Relaxed structures: CdHg2ZnS4

Films of CdHg2ZnS4 with (11-20) faces were cut to different thicknesses. Each has the bulk's composition, and bare surfaces. Indices refer to the conventional cell of the ordered crystal (P3m1). The in-plane lattice was held at the bulk's, and all atoms relaxed.

CdHg2ZnS4 (P3m1), relaxed in HSE06:
{"group": "P3m1", "cell": {"a": 4.087, "c": 13.451}, "sites": [["Cd", "1b", "1/3", "2/3", 0.5094], ["Hg", "1b", "1/3", "2/3", 0.9932], ["Hg", "1c", "2/3", "1/3", 0.2527], ["S", "1a", 0, 0, 0.9234], ["S", "1b", "1/3", "2/3", 0.182], ["S", "1b", "1/3", "2/3", 0.6987], ["S", "1c", "2/3", "1/3", 0.4418], ["Zn", "1a", 0, 0, 0.7489]]}

The (11-20) surface of CdHg2ZnS4 (P3m1), 4.0 Å film, relaxed in HSE06:
16
Lattice="13.4508 0 0 0 7.0784 0 0 0 15.0207" pbc="T T F"
S 11.097 1.245 6.251
S 1.11 3.39 6.32
S 7.684 6.075 6.297
S 4.173 1.181 6.562
Hg 13.394 1.308 7.142
Cd 6.543 0.983 7.204
Zn 3.182 3.127 7.201
Hg 9.983 6.285 7.184
Hg 9.983 2.746 7.837
Cd 6.543 4.522 7.817
Zn 3.182 6.666 7.82
Hg 13.394 4.847 7.879
S 4.173 4.721 8.459
S 7.684 2.535 8.724
S 1.11 6.929 8.701
S 11.097 4.785 8.77

The (11-20) surface of CdHg2ZnS4 (P3m1), 4.0 Å film, relaxed in PBEsol:
16
Lattice="13.35 0 0 0 6.9989 0 0 0 15.0207" pbc="T T F"
S 11.024 1.232 6.242
S 1.117 3.326 6.297
S 7.622 6.052 6.275
S 4.14 1.161 6.562
Hg 13.293 1.266 7.175
Zn 3.158 3.089 7.202
Hg 9.899 6.205 7.199
Cd 6.485 0.999 7.251
Hg 9.899 2.706 7.822
Cd 6.485 4.498 7.77
Hg 13.293 4.766 7.845
Zn 3.158 6.588 7.818
S 4.14 4.66 8.458
S 7.622 2.552 8.745
S 1.117 6.825 8.723
S 11.024 4.732 8.779

The (11-20) surface of CdHg2ZnS4 (P3m1), 4.0 Å film, relaxed in r2SCAN:
16
Lattice="13.4831 0 0 0 7.052 0 0 0 15.0207" pbc="T T F"
S 11.135 1.259 6.227
S 1.134 3.344 6.304
S 7.707 6.097 6.275
S 4.183 1.177 6.586
Cd 6.553 1.006 7.243
Hg 13.409 1.249 7.175
Zn 3.183 3.112 7.204
Hg 9.999 6.263 7.199
Hg 9.999 2.737 7.822
Cd 6.553 4.532 7.777
Hg 13.409 4.775 7.845
Zn 3.183 6.638 7.817
S 4.183 4.703 8.435
S 7.707 2.571 8.746
S 1.134 6.87 8.717
S 11.135 4.785 8.793

The (11-20) surface of CdHg2ZnS4 (P3m1), 6.1 Å film, relaxed in HSE06:
24
Lattice="13.4508 0 0 0 7.0784 0 0 0 17.0414" pbc="T T F"
S 10.97 1.336 6.262
S 1.145 3.664 6.343
S 7.568 5.712 6.335
S 4.059 1.096 6.533
Hg 13.353 1.585 6.738
Cd 6.475 0.793 6.802
Hg 9.906 6.273 6.804
Zn 3.26 3.169 6.996
Zn 3.352 0.023 8.521
S 0.994 0.08 8.521
S 7.633 2.241 8.521
Hg 10.257 2.351 8.521
Cd 6.789 4.635 8.521
Hg 0.278 4.714 8.521
S 4.171 4.707 8.521
S 11.099 4.776 8.521
Zn 3.26 3.169 10.046
Cd 6.475 0.793 10.24
Hg 9.906 6.273 10.238
Hg 13.353 1.585 10.303
S 4.059 1.096 10.508
S 1.145 3.664 10.698
S 7.568 5.712 10.706
S 10.97 1.336 10.779

The (11-20) surface of CdHg2ZnS4 (P3m1), 6.1 Å film, relaxed in PBEsol:
24
Lattice="13.35 0 0 0 6.9989 0 0 0 17.0414" pbc="T T F"
S 10.895 1.348 6.256
S 1.154 3.625 6.342
S 7.505 5.646 6.34
S 4.012 1.074 6.544
Hg 13.263 1.555 6.792
Hg 9.821 6.236 6.845
Cd 6.408 0.775 6.862
Zn 3.231 3.123 7.046
S 1.005 0.043 8.521
Zn 3.339 0.02 8.521
S 7.584 2.24 8.521
Hg 10.189 2.308 8.521
Hg 0.267 4.608 8.521
Cd 6.734 4.612 8.521
S 4.143 4.672 8.521
S 11.024 4.724 8.521
Zn 3.231 3.123 9.995
Cd 6.408 0.775 10.18
Hg 13.263 1.555 10.249
Hg 9.821 6.236 10.196
S 4.012 1.074 10.497
S 1.154 3.625 10.699
S 7.505 5.646 10.702
S 10.895 1.348 10.785

The (11-20) surface of CdHg2ZnS4 (P3m1), 6.1 Å film, relaxed in r2SCAN:
24
Lattice="13.4831 0 0 0 7.052 0 0 0 17.0414" pbc="T T F"
S 11.004 1.355 6.242
S 1.177 3.653 6.334
S 7.575 5.673 6.329
S 4.057 1.09 6.545
Cd 6.472 0.773 6.829
Hg 13.391 1.579 6.757
Hg 9.901 6.287 6.812
Zn 3.263 3.148 7.027
Zn 3.361 0.019 8.521
S 1.018 0.065 8.521
S 7.665 2.223 8.521
Hg 10.311 2.35 8.521
Cd 6.801 4.609 8.521
Hg 0.275 4.665 8.521
S 4.179 4.694 8.521
S 11.136 4.783 8.521
Zn 3.263 3.148 10.015
Cd 6.472 0.773 10.212
Hg 9.901 6.287 10.229
Hg 13.391 1.579 10.284
S 4.057 1.09 10.496
S 1.177 3.653 10.708
S 7.575 5.673 10.712
S 11.004 1.355 10.799

The (11-20) surface of CdHg2ZnS4 (P3m1), 8.1 Å film, relaxed in HSE06:
32
Lattice="13.4508 0 0 0 7.0784 0 0 0 19.062" pbc="T T F"
S 11.077 1.289 6.198
S 1.135 3.503 6.25
S 7.541 5.829 6.27
S 4.033 1.119 6.593
Cd 6.44 0.855 6.931
Hg 9.858 6.339 6.868
Hg 13.428 1.41 6.961
Zn 3.2 3.165 7.146
Hg 0.078 4.779 8.075
Hg 10.195 2.465 8.233
Cd 6.726 4.682 8.358
S 11.029 4.832 8.548
Zn 3.354 7.018 8.475
S 7.626 2.323 8.562
S 4.146 4.696 8.593
S 1.015 7.043 8.677
S 1.015 3.504 10.385
S 4.146 1.157 10.469
S 11.029 1.293 10.514
S 7.626 5.862 10.5
Zn 3.354 3.479 10.587
Cd 6.726 1.142 10.704
Hg 10.195 6.004 10.829
Hg 0.078 1.24 10.987
Zn 3.2 6.704 11.916
Cd 6.44 4.395 12.131
Hg 13.428 4.949 12.101
Hg 9.858 2.8 12.194
S 4.033 4.658 12.469
S 7.541 2.29 12.792
S 1.135 7.042 12.812
S 11.077 4.828 12.864

The (11-20) surface of CdHg2ZnS4 (P3m1), 8.1 Å film, relaxed in PBEsol:
32
Lattice="13.35 0 0 0 6.9989 0 0 0 19.062" pbc="T T F"
S 11.012 1.296 6.205
S 1.147 3.464 6.259
S 7.476 5.768 6.283
S 3.983 1.094 6.63
Hg 9.771 6.303 6.906
Cd 6.368 0.83 7.016
Hg 13.334 1.395 7.022
Zn 3.169 3.122 7.199
Hg 0.076 4.695 8.096
Hg 10.126 2.407 8.264
Cd 6.673 4.647 8.364
Zn 3.335 6.942 8.513
S 7.573 2.312 8.585
S 4.118 4.653 8.605
S 10.946 4.781 8.555
S 1.019 6.949 8.717
S 1.019 3.449 10.345
S 4.118 1.153 10.457
S 10.946 1.282 10.507
Zn 3.335 3.443 10.549
S 7.573 5.812 10.477
Cd 6.673 1.148 10.698
Hg 10.126 5.907 10.798
Hg 0.076 1.196 10.966
Zn 3.169 6.621 11.863
Cd 6.368 4.329 12.046
Hg 13.334 4.895 12.04
Hg 9.771 2.803 12.156
S 3.983 4.593 12.433
S 7.476 2.269 12.779
S 1.147 6.963 12.803
S 11.012 4.795 12.857

The (11-20) surface of CdHg2ZnS4 (P3m1), 8.1 Å film, relaxed in r2SCAN:
32
Lattice="13.4831 0 0 0 7.052 0 0 0 19.062" pbc="T T F"
S 11.145 1.308 6.183
S 1.162 3.454 6.232
S 7.552 5.81 6.267
S 4.023 1.101 6.628
Hg 9.854 6.378 6.88
Cd 6.429 0.841 6.98
Hg 13.478 1.367 7.047
Zn 3.194 3.139 7.178
Hg 0.048 4.75 7.997
Hg 10.228 2.509 8.19
Cd 6.738 4.666 8.356
Zn 3.358 6.974 8.5
S 7.656 2.317 8.573
S 4.157 4.669 8.592
S 11.061 4.864 8.565
S 1.04 6.97 8.739
S 1.04 3.444 10.323
S 4.157 1.143 10.47
S 11.061 1.338 10.497
S 7.656 5.843 10.489
Zn 3.358 3.448 10.562
Cd 6.738 1.14 10.706
Hg 10.228 6.036 10.873
Hg 0.048 1.224 11.065
Zn 3.194 6.665 11.884
Hg 13.478 4.893 12.015
Cd 6.429 4.367 12.082
Hg 9.854 2.852 12.182
S 4.023 4.627 12.434
S 7.552 2.284 12.795
S 1.162 6.98 12.83
S 11.145 4.834 12.879

The (11-20) surface of CdHg2ZnS4 (P3m1), 10.1 Å film, relaxed in HSE06:
40
Lattice="13.4508 0 0 0 7.0784 0 0 0 21.0827" pbc="T T F"
S 11.008 1.302 6.167
S 1.145 3.596 6.297
S 7.51 5.769 6.274
S 4.017 1.125 6.63
Hg 13.377 1.506 6.773
Hg 9.834 6.32 6.772
Cd 6.426 0.821 6.855
Zn 3.206 3.18 7.154
Hg 10.191 2.363 8.332
Hg 0.162 4.687 8.338
Cd 6.714 4.689 8.428
S 11.04 4.77 8.417
S 1.008 0.005 8.491
S 7.605 2.32 8.464
S 4.131 4.729 8.614
Zn 3.363 7.077 8.57
Hg 0.066 1.203 10.541
S 4.112 1.173 10.541
Cd 6.694 1.167 10.541
S 10.974 1.245 10.541
Zn 3.385 3.516 10.541
S 1.022 3.575 10.541
S 7.577 5.854 10.541
Hg 10.17 5.879 10.541
S 4.131 4.729 12.468
Zn 3.363 7.077 12.513
S 1.008 0.005 12.591
S 7.605 2.32 12.619
Hg 0.162 4.687 12.744
Cd 6.714 4.689 12.654
S 11.04 4.77 12.665
Hg 10.191 2.363 12.75
Zn 3.206 3.18 13.929
Cd 6.426 0.821 14.228
Hg 13.377 1.506 14.31
Hg 9.834 6.32 14.311
S 4.017 1.125 14.453
S 1.145 3.596 14.786
S 7.51 5.769 14.808
S 11.008 1.302 14.915

The (11-20) surface of CdHg2ZnS4 (P3m1), 10.1 Å film, relaxed in PBEsol:
40
Lattice="13.35 0 0 0 6.9989 0 0 0 21.0827" pbc="T T F"
S 10.944 1.309 6.179
S 1.159 3.555 6.315
S 7.446 5.703 6.306
S 3.969 1.105 6.672
Hg 13.29 1.48 6.848
Hg 9.748 6.286 6.828
Cd 6.356 0.795 6.951
Zn 3.176 3.139 7.225
Hg 10.119 2.327 8.344
Hg 0.152 4.598 8.351
S 10.961 4.721 8.434
S 7.554 2.313 8.49
Cd 6.653 4.654 8.451
S 1.018 6.976 8.524
S 4.098 4.685 8.648
Zn 3.344 6.996 8.602
Hg 0.061 1.179 10.541
S 4.08 1.163 10.541
Cd 6.637 1.171 10.541
S 10.892 1.239 10.541
S 1.027 3.529 10.541
Zn 3.365 3.467 10.541
S 7.516 5.8 10.541
Hg 10.086 5.813 10.541
S 4.098 4.685 12.435
Zn 3.344 6.996 12.481
S 7.554 2.313 12.592
Cd 6.653 4.654 12.631
S 10.961 4.721 12.649
S 1.018 6.976 12.559
Hg 10.119 2.327 12.739
Hg 0.152 4.598 12.731
Zn 3.176 3.139 13.857
Cd 6.356 0.795 14.132
Hg 13.29 1.48 14.234
Hg 9.748 6.286 14.255
S 3.969 1.105 14.411
S 1.159 3.555 14.768
S 7.446 5.703 14.776
S 10.944 1.309 14.903

The (11-20) surface of CdHg2ZnS4 (P3m1), 10.1 Å film, relaxed in r2SCAN:
40
Lattice="13.4831 0 0 0 7.052 0 0 0 21.0827" pbc="T T F"
S 11.09 1.36 6.151
S 1.168 3.561 6.298
S 7.498 5.722 6.277
S 4.002 1.114 6.663
Hg 9.772 6.448 6.698
Hg 13.46 1.441 6.846
Cd 6.404 0.792 6.905
Zn 3.199 3.161 7.199
Hg 10.254 2.407 8.337
Hg 0.114 4.611 8.328
S 11.049 4.825 8.366
S 7.644 2.296 8.461
Cd 6.731 4.653 8.455
S 1.045 7 8.536
S 4.144 4.702 8.63
Zn 3.38 7.036 8.596
Hg 0.043 1.195 10.541
S 4.132 1.164 10.541
Cd 6.719 1.163 10.541
S 10.994 1.265 10.541
Zn 3.394 3.488 10.541
S 1.045 3.55 10.541
S 7.607 5.828 10.541
Hg 10.227 5.828 10.541
S 4.144 4.702 12.452
S 1.045 7 12.547
Zn 3.38 7.036 12.487
S 7.644 2.296 12.622
Cd 6.731 4.653 12.628
Hg 10.254 2.407 12.746
S 11.049 4.825 12.717
Hg 0.114 4.611 12.755
Zn 3.199 3.161 13.884
Cd 6.404 0.792 14.178
Hg 13.46 1.441 14.236
S 4.002 1.114 14.42
Hg 9.772 6.448 14.385
S 1.168 3.561 14.785
S 7.498 5.722 14.806
S 11.09 1.36 14.932
